Trigonal Zn4TeSe3 from first principles

This crystal was derived from Mg4SSe3 (R3m) by replacing Mg by Zn, then replacing S by Te.

How was it computed?
The geometry is from PBEsol (our DFT code, 420 eV cutoff) under symmetry constraints. Single-point runs followed with the hybrid HSEsol (our DFT code). Values from PBE+U (VASP; U = 5 eV on Zn d) follow a separate relaxation.

Computing times, on virtual CPUs of a shared Intel Xeon (Granite Rapids) server
Method | k-points | One run
PBEsol (our DFT code) | 7×7×7 | 2 min on 1 CPU
PBE+U (VASP) | 7×7×7 | not given
LAK (VASP) | 7×7×7 | not given
HSEsol (our DFT code) | 4×4×4 | 3.1 min on 2 CPUs
One run is the wall time to compute the 8-atom cell from scratch, at fixed geometry with those k-points, plus any analysis of its bands, orbitals and charges, which differs between methods.

Spin-orbit coupling is left out of the properties listed below, though the crystal holds Te.

What does the calculation predict?
Property | Method and value
Band gap (eV) | PBEsol gives 0.46, HSEsol gives 1.43, PBE+U gives 0.62
Formation energy (eV/atom) | PBEsol gives −0.581
Volume per atom (Å³) | PBEsol gives 23.71, PBE+U gives 24.68
Bulk modulus (GPa) | PBEsol gives 60
Harmonic-mean electron mass (m_e) | PBEsol gives 0.081
Harmonic-mean hole mass (m_e) | PBEsol gives 0.22

In PBEsol the gap is direct; the valence edge is mainly Te p; the conduction edge is mainly Zn s and Se s.

What is known of its stability?
At 0 K, PBEsol finds no imaginary vibration at the zone centre.

Where are the atoms?
data_Zn4TeSe3
_symmetry_space_group_name_H-M 'R3m'
_symmetry_Int_Tables_number 160
_cell_length_a 4.064
_cell_length_b 4.064
_cell_length_c 39.789
_cell_angle_alpha 90
_cell_angle_beta 90
_cell_angle_gamma 120
loop_
_atom_site_label
_atom_site_fract_x
_atom_site_fract_y
_atom_site_fract_z
Zn1 0 0 0.9957
Zn2 0 0 0.2488
Zn3 0 0 0.5014
Zn4 0 0 0.7539
Te1 0 0 0.6881
Se1 0 0 0.9347
Se2 0 0 0.1874
Se3 0 0 0.44